Computed properties of Ti10VCr (P-62m)

Ti10VCr was built from Ti5V (P-62m) by making a 1 + 1 superlattice of V and Cr (0001) planes.

Method
Structure relaxed by r2SCAN in the program VASP. Relaxed separately: PBEsol (Quantum ESPRESSO) and the machine-learned potential SevenNet-0.

Computing times, on virtual CPUs of a shared Intel Xeon server
Method | k-points | One run
r2SCAN (VASP) | 7×7×4 | not given
r2SCAN (GPAW) | 7×7×4 | 11 min on 8 CPUs
PBEsol (Quantum ESPRESSO) | 7×7×4 | not given
TM (VASP) | 7×7×4 | not given
revTPSS (VASP) | 7×7×4 | not given
SevenNet-0 | n/a | under 1 s on 1 CPU
PBEsol+DMFT (w2dynamics) | 8×8×4 | not given
One run is the wall time to compute the 12-atom cell from scratch, at fixed geometry with those k-points, plus any analysis of its bands, orbitals and charges, which differs between methods. DMFT's k-points and times are for primitive cells, which can have fewer atoms, and one run covers its bands and all the iterations of its loop.

A machine-learned potential finds that this structure, once disturbed, distorts and gains at least 49 meV per atom. r2SCAN tends to overstate a metal's moments. The spins were started parallel, and another order may lie lower.

Structure
The crystal is hexagonal (P-62m). Its primitive cell in POSCAR format:
Ti10VCr
1.0
5.0498 0 0
-2.5249 4.3732 0
0 0 9.2003
Ti Cr V
10 1 1
Direct
0.3333 0.6667 0
0.3333 0.6667 0.5
0.6667 0.3333 0
0.6667 0.3333 0.5
0.6732 0.6732 0.2509
0.6732 0.6732 0.7491
0 0.3268 0.2509
0 0.3268 0.7491
0.3268 0 0.2509
0.3268 0 0.7491
0 0 0
0 0 0.5

Properties
Property | Method and value
Formation energy (eV/atom) | r2SCAN gives 0.088, PBEsol gives 0.110, SevenNet-0 gives 0.022
Spin moment per atom (μB) | r2SCAN gives 0.26, PBEsol gives 0.19
Volume per atom (Å³) | r2SCAN gives 16.93, PBEsol gives 15.99, SevenNet-0 gives 16.58
Bulk modulus (GPa) | SevenNet-0 gives 118

It has no band gap in r2SCAN, and the states at the Fermi level are mainly Ti d. Dynamical mean-field theory (PBEsol+DMFT in w2dynamics; U = 4.5 eV and J = 0.7 eV on Cr d; U = 3.7 eV and J = 0.57 eV on Ti d; U = 4.9 eV and J = 0.64 eV on V d) describes the paramagnet at 600 K. Such results depend on U and J. The paramagnet is a metal whose carriers scatter off the localised d electrons of Cr, so no mass enhancement is given. It has unscreened d moments of up to 2.8 μB.

Stability
At 0 K, SevenNet-0 finds it unstable, with imaginary vibration at the zone centre (down to 91i cm⁻¹). In r2SCAN it is unstable against its elements.